Relaxed structures: BaGa4O7

One point defect at a time was put into BaGa4O7: O vacancy (site 2 of 4); O vacancy (site 4 of 4); Ga vacancy (site 2 of 2). The perfect cell has 24 atoms. Its lattice was held, and the atoms relaxed.

BaGa4O7 (C2/c), relaxed in HSE06:
{"group": "C2/c", "cell": {"a": 13.691, "b": 9.42, "c": 5.797, "beta": 104.77}, "sites": [["Ba", "4e", 0, 0.1909, 0.25], ["Ga", "8f", 0.121, 0.4363, 0.7762], ["Ga", "8f", 0.1731, 0.0866, 0.7957], ["O", "4e", 0, 0.4776, 0.25], ["O", "8f", 0.1219, 0.037, 0.0471], ["O", "8f", 0.1267, 0.2578, 0.6703], ["O", "8f", 0.1868, 0.4425, 0.1045]]}

BaGa4O7 (C2/c), relaxed in PBEsol:
{"group": "C2/c", "cell": {"a": 13.669, "b": 9.379, "c": 5.781, "beta": 104.82}, "sites": [["Ba", "4e", 0, 0.189, 0.25], ["Ga", "8f", 0.1204, 0.4366, 0.7753], ["Ga", "8f", 0.1732, 0.0873, 0.7951], ["O", "4e", 0, 0.4736, 0.25], ["O", "8f", 0.1207, 0.038, 0.0464], ["O", "8f", 0.1257, 0.2582, 0.6633], ["O", "8f", 0.1861, 0.4388, 0.1058]]}

A neutral O vacancy (site 2 of 4) in BaGa4O7 (C2/c), 24-atom cell, relaxed in HSE06:
23
Lattice="-1.4669 0 5.608 6.8455 -4.7102 -0.0132 6.8455 4.7102 -0.0132" pbc="T T T"
O 1.643 -0.257 0.16
O 9.273 0.479 0.585
O 8.189 -2.384 1.149
Ga 4.834 -0.616 1.191
Ga 11.037 0.797 1.159
Ba 6.491 2.827 1.29
O 6.472 0.18 1.355
Ga 8.082 -0.637 1.568
O 4.632 -2.287 1.849
Ga 1.846 0.66 1.813
O 3.728 0.546 2.17
O 11.449 -0.337 2.559
O 8.564 -0.451 3.379
O 7.542 2.362 3.729
Ga 10.317 -0.816 3.924
Ga 4.158 0.586 4.001
Ga 1.227 -0.649 4.248
O 5.796 -0.179 4.197
Ba 5.654 -2.845 4.328
Ga 7.397 0.674 4.352
O 3.853 2.256 4.614
O 3.014 -0.585 4.946
O 10.64 0.317 5.353

A neutral O vacancy (site 2 of 4) in BaGa4O7 (C2/c), 24-atom cell, relaxed in PBEsol:
23
Lattice="-1.4661 0 5.5917 6.8347 -4.6895 -0.0151 6.8347 4.6895 -0.0151" pbc="T T T"
O 1.628 -0.276 0.166
O 9.251 0.502 0.584
O 8.152 -2.381 1.117
Ga 4.827 -0.61 1.189
Ga 11.022 0.8 1.155
Ba 6.487 2.836 1.275
O 6.456 0.219 1.35
Ga 8.057 -0.631 1.551
Ga 1.837 0.657 1.82
O 4.626 -2.271 1.883
O 3.728 0.58 2.155
O 11.459 -0.344 2.553
O 8.544 -0.468 3.368
O 7.515 2.358 3.678
Ga 10.303 -0.817 3.907
Ga 4.158 0.577 3.992
Ga 1.223 -0.64 4.231
O 5.79 -0.214 4.188
Ba 5.653 -2.85 4.306
Ga 7.381 0.676 4.329
O 3.833 2.238 4.634
O 3.018 -0.622 4.921
O 10.641 0.326 5.335

A neutral O vacancy (site 2 of 4) in BaGa4O7 (C2/c), 24-atom cell, relaxed in r2SCAN:
23
Lattice="-1.4553 0 5.5999 6.8324 -4.7048 -0.0025 6.8324 4.7048 -0.0025" pbc="T T T"
O 1.653 -0.263 0.168
O 9.246 0.491 0.613
O 8.174 -2.386 1.167
Ga 4.821 -0.616 1.181
Ga 11.013 0.799 1.18
Ba 6.487 2.818 1.292
O 6.458 0.176 1.359
Ga 8.063 -0.64 1.59
Ga 1.847 0.656 1.824
O 4.609 -2.277 1.86
O 3.735 0.569 2.156
O 11.437 -0.335 2.581
O 8.545 -0.459 3.401
O 7.537 2.363 3.736
Ga 10.299 -0.817 3.938
Ga 4.161 0.585 3.988
Ga 1.239 -0.641 4.237
O 5.796 -0.176 4.198
Ba 5.656 -2.835 4.326
Ga 7.392 0.681 4.37
O 3.831 2.244 4.618
O 3.031 -0.61 4.925
O 10.628 0.314 5.369

A neutral O vacancy (site 4 of 4) in BaGa4O7 (C2/c), 24-atom cell, relaxed in HSE06:
23
Lattice="-1.4669 0 5.608 6.8455 -4.7102 -0.0132 6.8455 4.7102 -0.0132" pbc="T T T"
O 1.607 -0.324 0.253
O 9.246 0.54 0.564
O 8.323 -2.249 1.048
Ga 11.01 0.827 1.114
Ga 4.914 -0.603 1.251
O 6.532 0.219 1.38
Ba 6.449 2.919 1.365
Ga 8.164 -0.56 1.691
Ga 1.953 0.814 1.673
O 4.684 -2.292 1.832
O 3.732 0.525 2.199
O 11.295 -0.337 2.52
O 0.867 0.324 3.069
O 7.644 2.257 3.742
Ga 10.091 -0.787 3.853
Ga 4.151 0.624 4.039
O 5.785 -0.198 4.141
Ba 5.701 -2.94 4.235
Ga 7.448 0.544 4.294
Ga 1.231 -0.828 4.465
O 3.789 2.31 4.582
O 3.014 -0.543 5.014
O 10.555 0.333 5.274

A neutral O vacancy (site 4 of 4) in BaGa4O7 (C2/c), 24-atom cell, relaxed in PBEsol:
23
Lattice="-1.4661 0 5.5917 6.8347 -4.6895 -0.0151 6.8347 4.6895 -0.0151" pbc="T T T"
O 1.589 -0.334 0.253
O 9.22 0.569 0.563
O 8.297 -2.234 1.014
Ga 10.991 0.829 1.112
Ga 4.916 -0.6 1.256
O 6.527 0.254 1.343
Ba 6.432 2.922 1.359
Ga 8.15 -0.551 1.693
Ga 1.951 0.815 1.67
O 4.685 -2.282 1.868
O 3.738 0.554 2.188
O 11.287 -0.348 2.516
O 0.847 0.335 3.064
O 7.623 2.244 3.69
Ga 10.056 -0.789 3.837
Ga 4.155 0.618 4.037
O 5.782 -0.237 4.102
Ba 5.689 -2.943 4.229
Ga 7.443 0.53 4.266
Ga 1.231 -0.833 4.453
O 3.77 2.298 4.606
O 3.023 -0.579 4.994
O 10.547 0.336 5.258

A neutral O vacancy (site 4 of 4) in BaGa4O7 (C2/c), 24-atom cell, relaxed in r2SCAN:
23
Lattice="-1.4553 0 5.5999 6.8324 -4.7048 -0.0025 6.8324 4.7048 -0.0025" pbc="T T T"
O 1.611 -0.321 0.252
O 9.215 0.562 0.593
O 8.316 -2.239 1.059
Ga 10.982 0.829 1.139
Ga 4.91 -0.605 1.244
O 6.525 0.219 1.375
Ba 6.434 2.912 1.373
Ga 8.151 -0.556 1.719
Ga 1.961 0.817 1.672
O 4.675 -2.285 1.844
O 3.744 0.544 2.187
O 11.267 -0.334 2.548
O 0.873 0.323 3.065
O 7.642 2.248 3.746
Ga 10.05 -0.789 3.869
Ga 4.156 0.625 4.031
O 5.787 -0.199 4.14
Ba 5.69 -2.933 4.248
Ga 7.453 0.535 4.307
Ga 1.245 -0.832 4.459
O 3.766 2.302 4.586
O 3.033 -0.566 4.996
O 10.536 0.321 5.296

A neutral Ga vacancy (site 2 of 2) in BaGa4O7 (C2/c), 24-atom cell, spin-polarized, relaxed in HSE06:
23
Lattice="-1.4669 0 5.608 6.8455 -4.7102 -0.0132 6.8455 4.7102 -0.0132" pbc="T T T"
O 9.242 0.675 0.595
O 8.477 -2.061 0.765
Ga 11.034 0.838 1.133
Ga 4.775 -0.562 1.365
Ba 6.409 2.934 1.412
Ga 8.048 -0.44 1.538
O 6.405 0.289 1.545
O 4.833 -2.321 1.808
O 3.578 0.341 2.363
O 11.347 -0.323 2.533
O 0.793 0.32 3.031
O 8.489 -0.597 3.365
O 7.756 2.216 3.633
Ga 10.265 -0.868 3.909
Ga 4.14 0.59 4.058
Ba 5.633 -2.895 4.248
Ga 1.384 -0.893 4.326
Ga 7.39 0.594 4.344
O 5.77 -0.207 4.4
O 4.004 2.292 4.646
O 2.984 -0.525 5.101
O 10.557 0.324 5.293
O -0.028 -0.543 5.524

A neutral Ga vacancy (site 2 of 2) in BaGa4O7 (C2/c), 24-atom cell, spin-polarized, relaxed in PBEsol:
23
Lattice="-1.4661 0 5.5917 6.8347 -4.6895 -0.0151 6.8347 4.6895 -0.0151" pbc="T T T"
O 9.188 0.644 0.63
O 7.874 -2.031 0.695
Ga 11 0.848 1.119
Ga 4.727 -0.55 1.394
Ba 6.572 3.029 1.381
Ga 7.954 -0.455 1.562
O 6.32 0.378 1.631
O 4.589 -2.269 1.936
O 3.575 0.521 2.375
O 11.382 -0.348 2.495
O 1.205 0.229 2.867
O 8.473 -0.672 3.373
O 7.778 2.128 3.609
Ga 10.29 -0.828 3.899
Ba 5.891 -3.02 4.063
Ga 4.115 0.609 4.129
Ga 1.405 -0.93 4.3
O 5.745 -0.278 4.378
Ga 7.391 0.534 4.366
O 4.019 2.317 4.708
O 3.003 -0.536 5.127
O 10.558 0.411 5.253
O -0.018 -0.548 5.395

A neutral Ga vacancy (site 2 of 2) in BaGa4O7 (C2/c), 24-atom cell, spin-polarized, relaxed in r2SCAN:
23
Lattice="-1.4553 0 5.5999 6.8324 -4.7048 -0.0025 6.8324 4.7048 -0.0025" pbc="T T T"
O 9.196 0.67 0.638
O 8.223 -2.089 0.786
Ga 10.993 0.854 1.144
Ga 4.74 -0.541 1.368
Ba 6.454 2.96 1.424
Ga 7.998 -0.449 1.573
O 6.361 0.31 1.604
O 4.701 -2.282 1.859
O 3.574 0.443 2.363
O 11.339 -0.314 2.54
O 0.962 0.279 2.951
O 8.471 -0.637 3.393
O 7.778 2.172 3.649
Ga 10.264 -0.849 3.927
Ga 4.149 0.603 4.08
Ba 5.753 -2.951 4.16
Ga 1.426 -0.909 4.293
O 5.761 -0.237 4.431
Ga 7.386 0.566 4.38
O 4.038 2.311 4.66
O 3.007 -0.517 5.104
O 10.543 0.364 5.297
O 0.004 -0.58 5.462
